ScMn2C2 (Fddd)

The starting structure is a calculated one, made by putting other elements into a structure from the Materials Project or the Crystallography Open Database and relaxing it with the learned potential PET-OMat.

Our DFT code relaxed the cell in r2SCAN, with our DFT code's soft PAW datasets, plane waves to 500 eV, Gaussian smearing of 0.1 eV. A copy was also relaxed with the hybrid HSE06 (our DFT code) and PBEsol (our DFT code).

Computing times, on virtual CPUs of a shared AMD EPYC server
Method | k-points | One run
r2SCAN (our DFT code) | 8×8×8 | 68 s on 1 CPU
r2SCAN (VASP) | 8×8×8 | not given
PBEsol (our DFT code) | 8×8×8 | 36 s on 1 CPU
r2SCAN+rVV10 (our DFT code) | 8×8×8 | 42 s on 1 CPU
HSE06 (our DFT code) | 8×8×8 | 54 s on 8 CPUs
HSE12s (our DFT code) | 8×8×8 | 59 s on 8 CPUs
One run is the wall time to compute the 10-atom cell from scratch, at fixed geometry with those k-points, plus any analysis of its bands, orbitals and charges, which differs between methods.

The properties listed below are for a state with no moment on Mn. The formation energy's elemental references include diamond-cubic C and antiferromagnetic fcc Mn. HSE06 tends to make a metal's bands too wide and its moments too large, so a GGA is often nearer to measurement. The density of states is a broadened average over interpolated bands, and can be 20% or more from the value at the Fermi level itself. The k-mesh alone can make changes of about 3% in the density of states, so its trend here is hardly resolved.

The crystal is orthorhombic (Fddd). Its primitive cell in extended XYZ format, in Å:
10
Lattice="0 3.9896 4.2632 3.106 0 4.2632 3.106 3.9896 0" pbc="T T T"
C 1.553 0.397 2.132
C 3.106 1.598 4.263
C 1.553 3.593 2.132
C 3.106 6.381 4.263
Sc 4.659 5.984 6.395
Sc 3.106 3.99 4.263
Mn 1.553 1.995 0.951
Mn 3.106 3.99 1.181
Mn 1.553 1.995 3.313
Mn 3.106 3.99 7.345

Property | r2SCAN | HSE06 | PBEsol
Formation energy (eV/atom) | −0.290 | 0.346 | −0.426
Volume per atom (Å³) | 10.57 | 10.39 | 10.42
Density of states within 0.4 eV of E_F (states/eV per atom) | 0.66 | 0.34 | 0.70

It has no band gap in r2SCAN, and the states at the Fermi level are mainly Mn d. It has none in HSE06 or HSE12s either.

At 0 K, PBEsol finds it unstable, with imaginary vibration at the zone centre (down to 138i cm⁻¹).